SrCuGa (P63/mmc)

SrCuGa was built from SrCuGe (P63/mmc) by replacing Ge by Ga.

r2SCAN: meta-GGA DFT (our DFT code), gave the structure
HSE06: hybrid DFT (our DFT code), relaxed for itself

Computing times, on virtual CPUs of a shared AMD EPYC server
Method | k-points | One run
r2SCAN (our DFT code) | 10×10×4 | 41 s on 1 CPU
r2SCAN+D3(BJ)-ATM (our DFT code) | 10×10×4 | 30 s on 1 CPU
HSE03 (our DFT code) | 8×8×3 | 37 s on 4 CPUs
HSE06 (our DFT code) | 8×8×3 | 37 s on 4 CPUs
One run is the wall time to compute the 6-atom cell from scratch, at fixed geometry with those k-points, plus any analysis of its bands, orbitals and charges, which differs between methods.

The plasma energy is the unscreened one, from the bands' slopes on the Fermi surface, which was sampled on a fine grid of its own, and not on the k-mesh. It is not the plasmon's energy, which is shifted by transitions between bands. Among metals that have been measured, Drude fits to optical data mostly come within 10% of such values for simple and noble metals. They are up to about 40% lower for transition metals and their compounds, and lower still for strongly correlated ones. The mean over directions is a root mean square. The resistivity is only the part that phonons cause in a perfect, ordered crystal, by the Boltzmann equation with harmonic phonons and no thermal expansion. In tests, half of 74 compounds measured 1.1 to 2 times r2SCAN's value, or 1.2 to 2.1 times PBEsol's, in part from their defects. A quarter measured more, carbides often several times as much, and a few about a third less than was computed. The mean over directions is the inverse of the mean conductivity, and is near a polycrystal's value. HSE06 tends to make a metal's bands too wide and its moments too large, so a GGA is often nearer to measurement.

The crystal is hexagonal (P63/mmc). Its primitive cell in POSCAR format:
SrCuGa
1.0
4.3383 0 0
-2.1691 3.757 0
0 0 8.7451
Cu Ga Sr
2 2 2
Direct
0.3333 0.6667 0.25
0.6667 0.3333 0.75
0.3333 0.6667 0.75
0.6667 0.3333 0.25
0 0 0
0 0 0.5

At 0 K, r2SCAN finds no imaginary vibration in a supercell of 192 atoms.

Property | r2SCAN | HSE06
Formation energy (eV/atom) | −0.277 | −0.237
Volume per atom (Å³) | 23.76 | 24.67
Resistivity from phonons at 300 K (mean over directions), in μΩ cm | 22.4 | n/a
Drude plasma energy (mean over directions), in eV | 5.65 | n/a

It has no band gap in r2SCAN. It has none in HSE03 or HSE06 either. LDA in the program VASP disagrees on the volume per atom, giving 21.96 Å³.